Computed properties of Sc6As3Te2Se (C2/m)

This crystal was modelled from Sc2AsSe (R-3m) by replacing 66.7% of the Se by Te in an ordered pattern.

Method
Structure relaxed by r2SCAN in our DFT code. Relaxed separately: PBEsol (our DFT code) and the machine-learned potential PET-MAD-S 1.6.

Computing times, on virtual CPUs of a shared AMD EPYC server
Method | k-points | One run
r2SCAN (our DFT code) | 6×6×5 | 1.9 min on 1 CPU
PBEsol (our DFT code) | 6×6×5 | 68 s on 1 CPU
r2SCAN (our DFT code, second run) | 6×6×5 | 40 s on 2 CPUs
PET-MAD-S 1.6 | n/a | under 1 s on 1 CPU
One run is the wall time to compute the 12-atom cell from scratch, at fixed geometry with those k-points, plus any analysis of its bands, orbitals and charges, which differs between methods.

The density of states is a broadened average over interpolated bands, and can be 20% or more from the value at the Fermi level itself.

Structure
The crystal is monoclinic (C2/m). Its primitive cell in POSCAR format:
Sc6As3Te2Se
1.0
-5.9258 -3.4213 -0.0012
5.9233 -3.4169 0.0006
1.9763 1.141 6.5636
Sc As Te Se
6 3 2 1
Direct
0.9397 0.3333 0.7815
0.2591 0.0122 0.7781
0.5802 0.6544 0.7781
0.7531 0.0122 0.2219
0.0742 0.6544 0.2219
0.3937 0.3333 0.2185
0.9957 0.9915 0
0.3376 0.6752 0
0.6667 0.3333 0
0.5009 0.0018 0.5
0.8324 0.6649 0.5
0.1667 0.3333 0.5

Stability
At 0 K, r2SCAN finds no imaginary vibration at the zone centre. Its r2SCAN energy of mixing from Sc2AsSe and Sc2AsTe in the R-3m structure is +13 meV/atom.

Properties
Formation energy (eV/atom): r2SCAN gives −1.603, PBEsol gives −1.434, PET-MAD-S 1.6 gives −1.591
Volume per atom (Å³): r2SCAN gives 22.16, PBEsol gives 21.34, PET-MAD-S 1.6 gives 22.14
Bulk modulus (GPa): PBEsol gives 83, PET-MAD-S 1.6 gives 75
Density of states within 0.4 eV of E_F (states/eV per atom): r2SCAN gives 0.45, PBEsol gives 0.44

It has no band gap in r2SCAN, and the states at the Fermi level are mainly Sc d. LDA in the program GPAW has no result, as it didn't converge within the allowed steps.